Crystal record: Ta2CrC3 (P-3m1)

This crystal was built from Ta2MoC3 (P-3m1; itself made from TaC by substitution) by replacing Mo by V, then replacing V by Cr.

Method
PBEsol: plane-wave DFT (VASP), gave the structure
PET-OMat-S: machine-learned potential, relaxed for itself
r2SCAN: meta-GGA DFT (VASP), relaxed for itself
LDA (VWN): all-electron DFT (FLEUR), at the PBEsol geometry

Computing times, on virtual CPUs of a shared server
Method | k-points | One run
PBEsol (VASP) | 15×15×6 | not given
LDA (VWN) (FLEUR) | 15×15×6 | 15 min on 2 CPUs
r2SCAN (VASP) | 15×15×6 | not given
PET-OMat-S | n/a | under 1 s on 1 CPU
One run is the wall time to compute the 6-atom cell from scratch, at fixed geometry with those k-points, plus any analysis of its bands, orbitals and charges, which differs between methods.

The density of states is a broadened average over interpolated bands, and can be 20% or more from the value at the Fermi level itself. The formation energy's elemental references include diamond-cubic C. The spins were started parallel, and another order may lie lower.

Properties
Property | PBEsol | PET-OMat-S | r2SCAN | LDA (VWN)
Formation energy (eV/atom) | −0.387 | −0.350 | −0.473 | n/a
Spin moment per atom (μB) | 0.29 | n/a | 0.35 | 0.24
Volume per atom (Å³) | 10.18 | 10.43 | 10.53 | n/a
Bulk modulus (GPa) | n/a | 255 | n/a | n/a
Density of states at E_F (states/eV per atom) | 0.39 | n/a | 0.24 | 0.50

It has no band gap in PBEsol, and the states at the Fermi level are mainly Cr d and Ta d.

Stability
At 0 K, PET-OMat-S finds no imaginary vibration in a supercell of 24 atoms.

Structure
data_Ta2CrC3
_symmetry_space_group_name_H-M 'P-3m1'
_symmetry_Int_Tables_number 164
_cell_length_a 3.116
_cell_length_b 3.116
_cell_length_c 7.26
_cell_angle_alpha 90
_cell_angle_beta 90
_cell_angle_gamma 120
loop_
_atom_site_label
_atom_site_fract_x
_atom_site_fract_y
_atom_site_fract_z
C1 0.6667 0.3333 0.3511
C2 0 0 0
Cr1 0 0 0.5
Ta1 0.3333 0.6667 0.1834